Relaxed structures: NaPrS2

Films of NaPrS2 with (11-20) faces were cut to different thicknesses. Each has the bulk's composition, and bare surfaces. Indices refer to the conventional cell of the ordered crystal (R-3m). On the cubic axes of the simpler crystal in which Na and Pr aren't told apart, (11-20) is of the type {110}. The in-plane lattice was held at the bulk's, and all atoms relaxed.

NaPrS2 (R-3m), spin-polarized, relaxed in PBEsol (VASP):
{"group": "R-3m", "cell": {"a": 4.064, "c": 19.684}, "sites": [["Na", "3a", 0, 0, 0], ["Pr", "3b", 0, 0, 0.5], ["S", "6c", 0, 0, 0.2439]]}

The (11-20) surface of NaPrS2 (R-3m), 4.1 Å film, spin-polarized, relaxed in PBEsol (VASP):
8
Lattice="6.9569 0 0 -2.3717 6.6238 0 0 0 15.031" pbc="T T F"
S 1.303 1.629 6.513
S 3.282 4.995 6.513
Pr 3.478 0 6.779
Na -1.186 3.312 6.774
Na 0 0 8.257
Pr 2.293 3.312 8.252
S 4.468 1.683 8.518
S 0.117 4.941 8.518

The (11-20) surface of NaPrS2 (R-3m), 6.1 Å film, spin-polarized, relaxed in PBEsol (VASP):
12
Lattice="6.9569 0 0 -2.3717 6.6238 0 0 0 17.062" pbc="T T F"
S 1.356 1.645 6.544
S 3.229 4.979 6.544
Pr 3.478 0 6.602
Na -1.186 3.312 6.704
Na 0 0 8.531
S 4.542 1.594 8.531
Pr 2.293 3.312 8.531
S 0.043 5.03 8.531
Na -1.186 3.312 10.358
Pr 3.478 0 10.46
S 1.356 1.645 10.518
S 3.229 4.979 10.518

The (11-20) surface of NaPrS2 (R-3m), 8.1 Å film, spin-polarized, relaxed in PBEsol (VASP):
16
Lattice="6.9569 0 0 -2.3717 6.6238 0 0 0 19.093" pbc="T T F"
S 1.324 1.621 6.523
S 3.261 5.003 6.523
Pr 3.478 0 6.656
Na -1.186 3.312 6.755
Na 0 0 8.426
Pr 2.293 3.312 8.384
S 4.514 1.598 8.532
S 0.071 5.026 8.532
S 1.257 1.714 10.561
S 3.328 4.909 10.561
Pr 3.478 0 10.709
Na -1.186 3.312 10.667
Na 0 0 12.338
Pr 2.293 3.312 12.437
S 4.447 1.691 12.57
S 0.138 4.932 12.57
